Relaxed structures: ThRu2

In strained ThRu2, one Ru atom in 16 was replaced by Fe, Co or Pt. All runs used one cell of 24 atoms, in which the atoms and the lattice normal to the strained plane relaxed.

ThRu2 (I41/amd), under +1% of biaxial strain in the (001) plane, relaxed in PBEsol:
{"group": "I4_1/amd", "origin": 2, "cell": {"a": 5.406, "c": 7.432}, "sites": [["Ru", "8c", 0, 0, 0], ["Th", "4b", 0, 0.25, 0.375]]}

Fe substituting for Ru in ThRu2 (I41/amd), under +1% of biaxial strain in the (001) plane, 1 in 16, spin-polarized, relaxed in PBEsol:
{"group": "C2/m", "cell": {"a": 10.812, "b": 10.812, "c": 9.005, "beta": 124.85}, "sites": [["Fe", "2b", 0, 0.5, 0], ["Ru", "2a", 0, 0, 0], ["Ru", "4f", 0.25, 0.25, 0.5], ["Ru", "4h", 0, 0.2555, 0.5], ["Ru", "4i", 0.2483, 0.5, 0.0082], ["Ru", "8j", 0.0018, 0.125, 0.2528], ["Ru", "8j", 0.0031, 0.3762, 0.2442], ["Th", "4i", 0.1857, 0, 0.6216], ["Th", "4i", 0.1863, 0.5, 0.6287], ["Th", "8j", 0.1874, 0.2486, 0.1243]]}

Co substituting for Ru in ThRu2 (I41/amd), under +1% of biaxial strain in the (001) plane, 1 in 16, spin-polarized, relaxed in PBEsol:
{"group": "C2/m", "cell": {"a": 10.812, "b": 10.812, "c": 9.139, "beta": 126.24}, "sites": [["Co", "2b", 0, 0.5, 0], ["Ru", "2a", 0, 0, 0], ["Ru", "4f", 0.25, 0.25, 0.5], ["Ru", "4h", 0, 0.2524, 0.5], ["Ru", "4i", 0.2466, 0.5, 0.0036], ["Ru", "8j", 0.0005, 0.1249, 0.2514], ["Ru", "8j", 0.0025, 0.377, 0.246], ["Th", "4i", 0.1879, 0.5, 0.6281], ["Th", "4i", 0.188, 0, 0.6246], ["Th", "8j", 0.1871, 0.2509, 0.1235]]}

Co substituting for Ru in ThRu2 (I41/amd), under +1% of biaxial strain in the (001) plane, 1 in 16, spin-polarized, relaxed in r2SCAN (doubtful):
{"group": "C2/m", "cell": {"a": 10.813, "b": 10.812, "c": 9.196, "beta": 124.48}, "sites": [["Co", "2d", 0, 0.5, 0.5], ["Ru", "2c", 0, 0, 0.5], ["Ru", "4e", 0.25, 0.25, 0], ["Ru", "4g", 0, 0.2556, 0], ["Ru", "4i", 0.2473, 0.5, 0.5044], ["Ru", "8j", 0.0003, 0.1253, 0.7515], ["Ru", "8j", 0.0022, 0.3767, 0.7457], ["Th", "4i", 0.1851, 0, 0.1223], ["Th", "4i", 0.1877, 0.5, 0.1281], ["Th", "8j", 0.1866, 0.2496, 0.6243]]}

Pt substituting for Ru in ThRu2 (I41/amd), under +1% of biaxial strain in the (001) plane, 1 in 16, relaxed in PBEsol:
{"group": "C2/m", "cell": {"a": 10.814, "b": 10.812, "c": 9.081, "beta": 124.83}, "sites": [["Pt", "2b", 0, 0.5, 0], ["Ru", "2a", 0, 0, 0], ["Ru", "4f", 0.25, 0.25, 0.5], ["Ru", "4h", 0, 0.2509, 0.5], ["Ru", "4i", 0.2478, 0, 0.9981], ["Ru", "8j", 0.2475, 0.125, 0.7475], ["Ru", "8j", 0.2492, 0.1244, 0.2501], ["Th", "4i", 0.0637, 0, 0.3754], ["Th", "4i", 0.0646, 0.5, 0.3779], ["Th", "8j", 0.0642, 0.2496, 0.875]]}

Pt substituting for Ru in ThRu2 (I41/amd), under +1% of biaxial strain in the (001) plane, 1 in 16, relaxed in r2SCAN:
{"group": "C2/m", "cell": {"a": 10.815, "b": 10.812, "c": 9.191, "beta": 123.88}, "sites": [["Pt", "2b", 0, 0.5, 0], ["Ru", "2a", 0, 0, 0], ["Ru", "4f", 0.25, 0.25, 0.5], ["Ru", "4h", 0, 0.2508, 0.5], ["Ru", "4i", 0.2467, 0, 0.9973], ["Ru", "8j", 0.2483, 0.125, 0.7485], ["Ru", "8j", 0.2496, 0.124, 0.2508], ["Th", "4i", 0.0649, 0.5, 0.3772], ["Th", "4i", 0.0649, 0, 0.3761], ["Th", "8j", 0.0651, 0.2489, 0.8747]]}
